Relaxed structures: NbSn3S8

Biaxial strain was applied to a sheet of NbSn3S8 in its plane. Positive strain is tensile. Only the atoms relaxed in the strained cells.

A sheet of NbSn3S8, relaxed in PBE (VASP):
12
Lattice="7.3808 0 0 -3.6904 6.3919 0 0 0 15.9639" pbc="T T F"
S 1.766 1.02 6.536
S 5.615 1.02 6.536
S 0 4.261 6.496
S 3.69 4.353 6.536
Nb 0 0 7.982
Sn 3.69 0 7.982
Sn -1.845 3.196 7.982
Sn 1.845 3.196 7.982
S 0 2.039 9.428
S -1.925 5.372 9.428
S 1.925 5.372 9.428
S 3.69 2.131 9.468

A sheet of NbSn3S8, -1% biaxial strain in its plane, relaxed in PBE (VASP):
12
Lattice="7.307 0 0 -3.6535 6.328 0 0 0 15.9639" pbc="T T F"
S 1.75 1.011 6.521
S 5.557 1.011 6.521
S 0 4.219 6.483
S 3.653 4.307 6.521
Nb 0 0 7.982
Sn 3.653 0 7.982
Sn -1.827 3.164 7.982
Sn 1.827 3.164 7.982
S 0 2.021 9.442
S -1.903 5.317 9.442
S 1.903 5.317 9.442
S 3.653 2.109 9.481

A sheet of NbSn3S8, -0.5% biaxial strain in its plane, relaxed in PBE (VASP):
12
Lattice="7.3439 0 0 -3.6719 6.36 0 0 0 15.9639" pbc="T T F"
S 1.758 1.015 6.529
S 5.586 1.015 6.529
S 0 4.24 6.489
S 3.672 4.33 6.529
Nb 0 0 7.982
Sn 3.672 0 7.982
Sn -1.836 3.18 7.982
Sn 1.836 3.18 7.982
S 0 2.03 9.435
S -1.914 5.345 9.435
S 1.914 5.345 9.435
S 3.672 2.12 9.475

A sheet of NbSn3S8, +0.5% biaxial strain in its plane, relaxed in PBE (VASP):
12
Lattice="7.4177 0 0 -3.7088 6.4239 0 0 0 15.9639" pbc="T T F"
S 1.774 1.024 6.544
S 5.644 1.024 6.544
S 0 4.283 6.503
S 3.709 4.376 6.544
Nb 0 0 7.982
Sn 3.709 0 7.982
Sn -1.854 3.212 7.982
Sn 1.854 3.212 7.982
S 0 2.048 9.42
S -1.935 5.4 9.42
S 1.935 5.4 9.42
S 3.709 2.141 9.461

A sheet of NbSn3S8, +1% biaxial strain in its plane, relaxed in PBE (VASP):
12
Lattice="7.4546 0 0 -3.7273 6.4559 0 0 0 15.9639" pbc="T T F"
S 0 4.304 6.51
S 1.781 1.028 6.552
S 5.673 1.028 6.552
S 3.727 4.399 6.552
Nb 0 0 7.982
Sn 3.727 0 7.982
Sn -1.864 3.228 7.982
Sn 1.864 3.228 7.982
S 0 2.057 9.412
S -1.946 5.427 9.412
S 1.946 5.427 9.412
S 3.727 2.152 9.454
